Relaxed structures: Ge5Si9

In Ge5Si9, one Ge atom in 15 (site 1 of 5) was replaced by P or As. All runs used one cell of 42 atoms, in which the atoms and the lattice relaxed.

Ge5Si9 (R3m), relaxed in PBEsol (GPAW):
{"group": "R3m", "cell": {"a": 3.905, "c": 66.955}, "sites": [["Ge", "3a", 0, 0, 0.036], ["Ge", "3a", 0, 0, 0.1787], ["Ge", "3a", 0, 0, 0.3214], ["Ge", "3a", 0, 0, 0.6417], ["Ge", "3a", 0, 0, 0.7507], ["Si", "3a", 0, 0, 0.0719], ["Si", "3a", 0, 0, 0.2146], ["Si", "3a", 0, 0, 0.3572], ["Si", "3a", 0, 0, 0.4647], ["Si", "3a", 0, 0, 0.4998], ["Si", "3a", 0, 0, 0.6058], ["Si", "3a", 0, 0, 0.7867], ["Si", "3a", 0, 0, 0.8926], ["Si", "3a", 0, 0, 0.9279]]}

P substituting for Ge (site 1 of 5) in Ge5Si9 (R3m), 1 in 15, relaxed in PBEsol (GPAW):
42
Lattice="-0.0083 -6.7541 -0.0013 5.8616 3.3842 0.0027 1.9615 1.1325 22.1783" pbc="T T T"
Ge 1.948 -5.597 0.773
Ge 3.883 -2.258 0.775
Ge 5.885 1.12 0.776
Ge 1.951 -1.106 1.643
Ge 5.842 -1.126 1.646
Ge 3.923 2.248 1.644
Si 1.956 -1.111 4.047
Si 3.92 2.254 4.048
Si 5.855 -1.119 4.051
Si 1.952 -3.373 4.774
Si 3.907 0.005 4.798
Si 5.863 3.385 4.8
Si 1.954 -3.371 7.137
Si 5.856 -3.367 7.153
Si 3.909 0.006 7.153
Si 1.946 -5.623 7.887
Si 3.902 -2.247 7.897
Si 5.862 1.132 7.89
Ge 1.95 -5.622 10.294
Ge 3.905 -2.245 10.309
Ge 5.865 1.135 10.297
Si 1.949 -1.119 11.109
Si 5.861 -1.115 11.11
Si 3.911 2.252 11.11
Si 1.948 -1.116 13.458
Si 5.867 -1.112 13.46
Si 3.912 2.25 13.46
Si 1.964 -3.366 14.201
Si 5.842 -3.361 14.204
Si 3.907 -0.01 14.204
Ge 1.958 -3.369 16.613
Ge 5.855 -3.364 16.615
Ge 3.911 0.003 16.615
Si 1.957 1.13 17.38
Si 5.862 1.135 17.381
Si 3.906 -2.244 17.451
P 3.911 -2.242 19.785
Ge 1.963 1.131 19.758
Ge 5.866 1.139 19.759
Si 3.903 -4.441 20.559
Si 2.002 -1.149 20.559
Si 5.819 -1.14 20.56

As substituting for Ge (site 1 of 5) in Ge5Si9 (R3m), 1 in 15, relaxed in PBEsol (GPAW):
42
Lattice="-0.011 -6.7666 0.0024 5.8765 3.3928 -0.0048 1.945 1.123 22.2356" pbc="T T T"
Ge 1.947 -5.622 0.807
Ge 3.9 -2.255 0.803
Ge 5.884 1.13 0.803
Ge 1.953 -1.119 1.671
Ge 5.86 -1.124 1.67
Ge 3.922 2.257 1.669
Si 1.955 -1.121 4.076
Si 5.866 -1.12 4.077
Si 3.92 2.26 4.073
Si 1.948 -3.382 4.809
Si 3.91 0.004 4.816
Si 5.872 3.39 4.814
Si 1.948 -3.382 7.17
Si 3.911 0.005 7.171
Si 5.874 3.391 7.169
Si 1.941 -5.639 7.912
Si 3.905 -2.252 7.911
Si 5.867 1.133 7.908
Ge 3.906 -2.252 10.322
Ge 1.955 1.129 10.318
Ge 5.869 1.135 10.315
Si 1.947 -1.128 11.126
Si 5.864 -1.121 11.122
Si 3.911 2.256 11.123
Si 1.946 -1.127 13.475
Si 5.864 -1.121 13.474
Si 3.911 2.255 13.472
Si 1.949 -3.382 14.216
Si 5.85 -3.376 14.213
Si 3.904 -0.006 14.213
Ge 1.935 -3.39 16.629
Ge 3.904 0.008 16.623
Ge 5.873 3.383 16.621
Si 3.9 -2.255 17.396
Si 1.946 1.122 17.418
Si 5.859 1.131 17.415
As 3.901 -2.255 19.832
Ge 1.949 1.118 19.805
Ge 5.857 1.136 19.803
Si 5.881 -1.111 20.647
Si 1.916 -1.125 20.654
Si 3.898 2.228 20.652
